Relaxed structures: Al2NP

Shear strain was applied to Al2NP between [0001] and [1-100]. The strain is the decrease of the right angle between them, in hundredths of a radian. Indices refer to the conventional cell of the ordered crystal (R3m). Only the atoms relaxed in the strained cells.

Al2NP (R3m), +1.12% shear strain between [0001] and [1-100], relaxed in PBE+D3(BJ) (VASP):
{"group": "Cm", "cell": {"a": 5.963, "b": 3.442, "c": 6.097, "beta": 108.38}, "sites": [["Al", "2a", 0.4245, 0, 0.4425], ["Al", "2a", 0.4541, 0.5, 0.0257], ["N", "2a", 0.062, 0, 0.3539], ["P", "2a", 0.0621, 0.5, 0.8454]]}

Al2NP (R3m), +2.25% shear strain between [0001] and [1-100], relaxed in PBE+D3(BJ) (VASP):
{"group": "Cm", "cell": {"a": 5.963, "b": 3.442, "c": 6.076, "beta": 107.8}, "sites": [["Al", "2a", 0.423, 0, 0.4426], ["Al", "2a", 0.4545, 0.5, 0.0257], ["N", "2a", 0.061, 0, 0.3539], ["P", "2a", 0.0641, 0.5, 0.8454]]}

Al2NP (R3m), +3.38% shear strain between [0001] and [1-100], relaxed in PBE+D3(BJ) (VASP):
{"group": "Cm", "cell": {"a": 5.963, "b": 3.442, "c": 6.055, "beta": 107.22}, "sites": [["Al", "2a", 0.4216, 0, 0.4427], ["Al", "2a", 0.455, 0.5, 0.0257], ["N", "2a", 0.06, 0, 0.354], ["P", "2a", 0.066, 0.5, 0.8452]]}
